V4Mo3W (Fmmm)

This crystal was derived from VMo (Cmmm) by replacing 25% of the Mo by W in an ordered pattern.

How was it computed?
The geometry is from r2SCAN (our DFT code, 500 eV cutoff) under symmetry constraints. Single-point runs followed with RPA@r2SCAN (VASP). Values from the hybrid HSE06 (our DFT code) and PBEsol (our DFT code) follow a separate relaxation.

Computing times, on virtual CPUs of a shared AMD EPYC server
Method | k-points | One run
r2SCAN (our DFT code) | 9×9×9 | 74 s on 1 CPU
PBEsol (our DFT code) | 9×9×9 | 52 s on 1 CPU
r2SCAN+SOC (our DFT code) | 9×9×9 | 65 s on 4 CPUs
HSE06 (our DFT code) | 7×7×7 | 47 s on 6 CPUs
HSEsol (our DFT code) | 7×7×7 | 41 s on 6 CPUs
RPA@r2SCAN (VASP) | n/a | not given
One run is the wall time to compute the 8-atom cell from scratch, at fixed geometry with those k-points, plus any analysis of its bands, orbitals and charges, which differs between methods. The RPA's time for a cell covers about twenty starts of its program, on the primitive cell and several k-meshes, which count as one run.

The RPA's numerical error is about 5 meV per atom in a crystal with a clear gap and 15 in one without, or at times three times that, so it doesn't resolve smaller differences. HSE06 tends to make a metal's bands too wide and its moments too large, so a GGA is often nearer to measurement. The density of states is a broadened average over interpolated bands, and can be 20% or more from the value at the Fermi level itself.

Where are the atoms?
data_V4Mo3W
_symmetry_space_group_name_H-M 'Fmmm'
_symmetry_Int_Tables_number 69
_cell_length_a 6.154
_cell_length_b 8.467
_cell_length_c 8.874
_cell_angle_alpha 90
_cell_angle_beta 90
_cell_angle_gamma 90
loop_
_atom_site_label
_atom_site_fract_x
_atom_site_fract_y
_atom_site_fract_z
V1 0.25 0.25 0
V2 0 0.25 0.25
W1 0 0 0
Mo1 0.25 0 0.25
Mo2 0 0 0.5

What does the calculation predict?
Property | Method and value
Formation energy (eV/atom) | r2SCAN gives −0.094, HSE06 gives −0.098, PBEsol gives −0.092, RPA@r2SCAN gives −0.077
Volume per atom (Å³) | r2SCAN gives 14.45, HSE06 gives 14.26, PBEsol gives 14.16
Bulk modulus (GPa) | PBEsol gives 245
Density of states within 0.4 eV of E_F (states/eV per atom) | r2SCAN gives 0.91, HSE06 gives 0.73, PBEsol gives 0.91
Shear modulus (GPa) | PBEsol gives 85
Debye temperature from elasticity (K) | PBEsol gives 404

It has no band gap in r2SCAN, and the states at the Fermi level are mainly V d. It has none in HSE06 or HSEsol either.

What is known of its stability?
At 0 K, r2SCAN finds no imaginary vibration at the zone centre, though HSE06 finds it unstable against strain. In RPA@r2SCAN (VASP), at the r2SCAN geometry, this crystal's energy of mixing from VMo and VW in the Cmmm structure is 1.1 meV/atom. Between two structures, the frozen 4f shell of W can add up to 5 meV per atom for each 1% by which their volumes differ.